Relaxed structures: Sr3Sc2Cu2O5Se2

One point defect at a time was put into Sr3Sc2Cu2O5Se2: O vacancy (4-fold site); Sc vacancy; Cu vacancy. The perfect cell has 28 atoms. Its lattice was held, and the atoms relaxed.

Sr3Sc2Cu2O5Se2 (I4/mmm), relaxed in r2SCAN:
{"group": "I4/mmm", "cell": {"a": 4.1, "c": 26.683}, "sites": [["Cu", "4d", 0, 0.5, 0.25], ["O", "2b", 0, 0, 0.5], ["O", "8g", 0, 0.5, 0.0834], ["Sc", "4e", 0, 0, 0.4261], ["Se", "4e", 0, 0, 0.3045], ["Sr", "2a", 0, 0, 0], ["Sr", "4e", 0, 0, 0.1399]]}

Sr3Sc2Cu2O5Se2 (I4/mmm), relaxed in r2SCAN+D3(BJ)-ATM:
{"group": "I4/mmm", "cell": {"a": 4.089, "c": 26.494}, "sites": [["Cu", "4d", 0, 0.5, 0.25], ["O", "2b", 0, 0, 0.5], ["O", "8g", 0, 0.5, 0.0837], ["Sc", "4e", 0, 0, 0.4257], ["Se", "4e", 0, 0, 0.3045], ["Sr", "2a", 0, 0, 0], ["Sr", "4e", 0, 0, 0.1404]]}

A neutral O vacancy (4-fold site) in Sr3Sc2Cu2O5Se2 (I4/mmm), 28-atom cell, relaxed in r2SCAN:
27
Lattice="4.0997 4.0997 0 4.0997 -4.0997 0 -2.0499 -2.0499 -13.3413" pbc="T T T"
Sc 4.042 -4.101 -11.399
Sc 4.157 0.001 -11.399
O 0 -2.05 -11.114
O 4.1 -2.05 -11.126
O 2.05 -4.1 -10.957
Sr 2.05 -2.073 -9.556
Sr 6.15 -2.027 -9.556
Se 0.021 0.004 -8.104
Se 4.079 -0.004 -8.104
Cu 2.05 -4.1 -6.681
Cu 4.1 -2.05 -6.656
Cu 2.05 0 -6.656
Cu 4.1 2.05 -6.667
Se 2.039 -2.054 -5.2
Se 2.06 2.054 -5.2
Sr 0 -0.007 -3.76
Sr 4.1 0.007 -3.76
O 4.1 -2.05 -2.365
O 2.05 0 -2.221
O 6.15 0 -2.21
O 4.1 2.05 -2.12
Sc 6.132 -2.051 -1.983
Sc 2.068 -2.049 -1.983
Sr 4.097 -4.034 -0.099
Sr 4.103 -0.066 -0.099
O 5.888 -2.056 -0.015
O 2.311 -2.044 -0.015

A neutral O vacancy (4-fold site) in Sr3Sc2Cu2O5Se2 (I4/mmm), 28-atom cell, relaxed in PBEsol:
27
Lattice="4.0743 4.0743 0 4.0743 -4.0743 0 -2.0372 -2.0372 -13.1549" pbc="T T T"
O 0.235 0.015 -13.146
O 3.839 -0.015 -13.146
Sc 4.056 -4.072 -11.202
Sc 4.093 -0.003 -11.202
O 2.037 -4.074 -10.965
O 0 -2.037 -10.959
O 4.074 -2.037 -10.932
Sr 2.037 -2.084 -9.397
Sr 6.112 -1.99 -9.397
Se 0.021 -0.004 -8.013
Se 4.053 0.004 -8.013
Cu 2.037 -4.074 -6.59
Cu 4.074 -2.037 -6.582
Cu 2.037 0 -6.571
Cu 4.074 2.037 -6.572
Se 2.045 -2.037 -5.135
Se 6.104 -2.038 -5.135
Sr 4.076 -4.069 -3.717
Sr 4.073 -0.005 -3.717
O 4.074 2.037 -2.301
O 2.037 0 -2.185
O 6.111 0 -2.212
O 4.074 -2.037 -2.117
Sc 2.026 -2.04 -1.959
Sc 2.048 2.04 -1.959
Sr 4.068 0.08 -0.052
Sr 4.08 3.995 -0.052

A neutral O vacancy (4-fold site) in Sr3Sc2Cu2O5Se2 (I4/mmm), 28-atom cell, relaxed in r2SCAN+D3(BJ)-ATM:
27
Lattice="4.0894 4.0894 0 4.0894 -4.0894 0 -2.0447 -2.0447 -13.2468" pbc="T T T"
Sc 4.039 -4.09 -11.305
Sc 4.14 0.001 -11.305
O 0 -2.045 -11.028
O 4.089 -2.045 -11.041
O 2.045 -4.089 -10.875
Sr 2.045 -2.068 -9.478
Sr 6.134 -2.021 -9.478
Se 0.023 0.004 -8.053
Se 4.067 -0.004 -8.053
Cu 2.045 -4.089 -6.635
Cu 0 -2.045 -6.621
Cu 4.089 -2.045 -6.61
Cu 2.045 0 -6.609
Se 2.036 -2.05 -5.165
Se 2.054 2.05 -5.165
Sr 0 -0.009 -3.744
Sr 4.089 0.009 -3.744
O 4.089 -2.045 -2.347
O 2.045 0 -2.216
O 6.134 0 -2.204
O 4.089 2.045 -2.116
Sc 2.062 -2.044 -1.978
Sc 6.117 -2.046 -1.978
Sr 4.087 -4.026 -0.09
Sr 4.092 -0.063 -0.09
O 5.885 -2.052 -0.012
O 2.294 -2.038 -0.012

A neutral Sc vacancy in Sr3Sc2Cu2O5Se2 (I4/mmm), 28-atom cell, spin-polarized, relaxed in r2SCAN:
27
Lattice="4.0997 4.0997 0 4.0997 -4.0997 0 -2.0499 -2.0499 -13.3413" pbc="T T T"
O -0.022 -3.923 -13.334
O -0.013 -0.257 -13.228
Sc 4.085 -4.072 -11.378
Sc 4.083 0.04 -11.387
O 4.084 -2.007 -10.972
O 2.021 -4.092 -10.941
O -0.015 -2.046 -10.854
O 2.048 0.007 -10.936
Sr 2.05 -2.038 -9.672
Sr 6.118 -2.037 -9.674
Se 4.084 -4.112 -7.962
Se 4.086 -0.014 -7.959
Cu 4.11 -2.065 -6.62
Cu 6.136 -0.073 -6.621
Cu 2.035 -0.02 -6.624
Cu 4.058 2.036 -6.623
Se 2.034 -2.094 -5.298
Se 2.035 1.998 -5.247
Sr -0.045 -0.075 -3.597
Sr 4.114 -0.077 -3.598
O 4.001 -2.126 -2.311
O 2.035 -0.096 -2.322
O 4.168 1.973 -2.317
O 6.134 0.062 -2.233
Sc 2.034 -2.045 -1.973
Sr 4.314 -3.788 -0.342
Sr 3.86 0.312 -0.343

A neutral Sc vacancy in Sr3Sc2Cu2O5Se2 (I4/mmm), 28-atom cell, spin-polarized, relaxed in PBEsol:
27
Lattice="4.0743 4.0743 0 4.0743 -4.0743 0 -2.0372 -2.0372 -13.1549" pbc="T T T"
O -0.034 -3.884 -13.15
O -0.008 -0.275 -13.041
Sc 4.06 -4.053 -11.193
Sc 4.056 0.04 -11.208
O 2.008 -4.068 -10.757
O 4.057 -1.997 -10.79
O -0.016 -2.035 -10.658
O 2.034 0.006 -10.742
Sr 2.04 -2.029 -9.499
Sr 6.075 -2.024 -9.503
Se 4.057 -4.085 -7.851
Se 4.061 -0.011 -7.85
Cu 4.095 -2.049 -6.523
Cu 6.096 -0.085 -6.521
Cu 2.022 -0.016 -6.528
Cu 4.026 2.025 -6.525
Se 2.023 -2.083 -5.221
Se 2.024 1.98 -5.146
Sr -0.048 -0.072 -3.582
Sr 4.094 -0.076 -3.583
O 3.987 -2.107 -2.302
O 2.022 -0.084 -2.328
O 6.096 0.06 -2.254
O 4.133 1.965 -2.318
Sc 2.022 -2.035 -1.972
Sr 4.303 -3.763 -0.37
Sr 3.829 0.314 -0.374

A neutral Sc vacancy in Sr3Sc2Cu2O5Se2 (I4/mmm), 28-atom cell, spin-polarized, relaxed in r2SCAN+D3(BJ)-ATM:
27
Lattice="4.0894 4.0894 0 4.0894 -4.0894 0 -2.0447 -2.0447 -13.2468" pbc="T T T"
O -0.022 -3.895 -13.242
O -0.012 -0.269 -13.144
Sc 4.075 -4.066 -11.297
Sc 4.074 0.042 -11.299
O 2.017 -4.082 -10.861
O 4.074 -2.003 -10.904
O 2.043 0.007 -10.855
O -0.015 -2.04 -10.764
Sr 2.049 -2.034 -9.588
Sr 6.1 -2.032 -9.591
Se 4.075 -4.1 -7.914
Se 4.077 -0.012 -7.911
Cu 4.102 -2.058 -6.572
Cu 6.121 -0.075 -6.574
Cu 2.031 -0.016 -6.576
Cu 4.043 2.032 -6.577
Se 2.027 -2.088 -5.255
Se 2.029 1.994 -5.196
Sr -0.048 -0.069 -3.586
Sr 4.106 -0.071 -3.587
O 3.996 -2.112 -2.294
O 2.029 -0.09 -2.326
O 4.151 1.976 -2.3
O 6.118 0.06 -2.206
Sc 2.029 -2.038 -1.971
Sr 4.291 -3.802 -0.333
Sr 3.863 0.286 -0.334

A neutral Cu vacancy in Sr3Sc2Cu2O5Se2 (I4/mmm), 28-atom cell, relaxed in r2SCAN:
27
Lattice="4.0997 4.0997 0 4.0997 -4.0997 0 -2.0499 -2.0499 -13.3413" pbc="T T T"
Sc 0.016 -0.023 -11.376
Sc 4.069 0.019 -11.376
O 2.042 -4.102 -11.279
O 4.092 -2.052 -11.195
O -0.008 -2.052 -11.012
O 2.042 -0.002 -10.982
Sr 2.052 -2.065 -9.595
Sr 6.133 -2.039 -9.595
Se 4.073 -4.098 -8.073
Se 4.112 -0.006 -8.073
Cu 4.092 -2.052 -6.672
Cu 6.142 -0.002 -6.668
Cu 4.092 2.048 -6.667
Se 2.05 -2.067 -5.267
Se 6.134 -2.037 -5.267
Sr 4.081 -4.09 -3.744
Sr 4.104 -0.014 -3.744
O 4.092 2.048 -2.364
O 2.042 -0.002 -2.32
O 4.092 -2.052 -2.107
O 6.142 -0.002 -2.1
Sc 2.016 -2.033 -1.963
Sc 2.068 2.029 -1.963
Sr 4.109 0.009 0.001
Sr 8.175 -0.014 0.001
O 2.266 1.907 0.001
O 5.918 2.188 0.001

A neutral Cu vacancy in Sr3Sc2Cu2O5Se2 (I4/mmm), 28-atom cell, relaxed in PBEsol:
27
Lattice="4.0743 4.0743 0 4.0743 -4.0743 0 -2.0372 -2.0372 -13.1549" pbc="T T T"
Sc 0.022 -0.027 -11.2
Sc 4.037 0.022 -11.2
O 2.03 -4.077 -11.137
O 4.067 -2.039 -11.03
O -0.008 -2.039 -10.824
O 2.03 -0.002 -10.777
Sr 2.042 -2.059 -9.435
Sr 6.092 -2.02 -9.435
Se 4.055 -4.074 -7.953
Se 4.078 -0.005 -7.953
Cu 4.067 -2.039 -6.58
Cu 6.104 -0.002 -6.573
Cu 4.067 2.035 -6.573
Se 2.039 -2.043 -5.201
Se 6.095 -2.035 -5.201
Sr 4.05 -4.06 -3.717
Sr 4.084 -0.019 -3.717
O 4.067 2.035 -2.385
O 2.03 -0.002 -2.319
O 4.067 -2.039 -2.067
O 6.104 -0.002 -2.076
Sc 1.998 -2.017 -1.953
Sc 2.061 2.012 -1.953
Sr 4.103 0.015 0.001
Sr 8.105 -0.02 0.001
O 2.31 1.893 0.001
O 5.823 2.177 0.001

A neutral Cu vacancy in Sr3Sc2Cu2O5Se2 (I4/mmm), 28-atom cell, relaxed in r2SCAN+D3(BJ)-ATM:
27
Lattice="4.0894 4.0894 0 4.0894 -4.0894 0 -2.0447 -2.0447 -13.2468" pbc="T T T"
Sc 0.017 -0.022 -11.285
Sc 4.057 0.018 -11.285
O 2.037 -4.092 -11.197
O 4.082 -2.047 -11.102
O -0.008 -2.047 -10.929
O 2.037 -0.002 -10.89
Sr 2.047 -2.061 -9.514
Sr 6.117 -2.033 -9.514
Se 4.067 -4.089 -8.015
Se 4.096 -0.005 -8.015
Cu 4.082 -2.047 -6.625
Cu 6.127 -0.002 -6.62
Cu 4.082 2.042 -6.619
Se 2.045 -2.055 -5.23
Se 6.118 -2.039 -5.23
Sr 4.07 -4.078 -3.73
Sr 4.093 -0.016 -3.73
O 4.082 2.042 -2.363
O 2.037 -0.002 -2.307
O 4.082 -2.047 -2.095
O 6.127 -0.002 -2.099
Sc 2.01 -2.029 -1.96
Sc 2.064 2.025 -1.96
Sr 4.101 0.009 0.001
Sr 8.152 -0.013 0.001
O 2.271 1.913 0.001
O 5.893 2.172 0.001
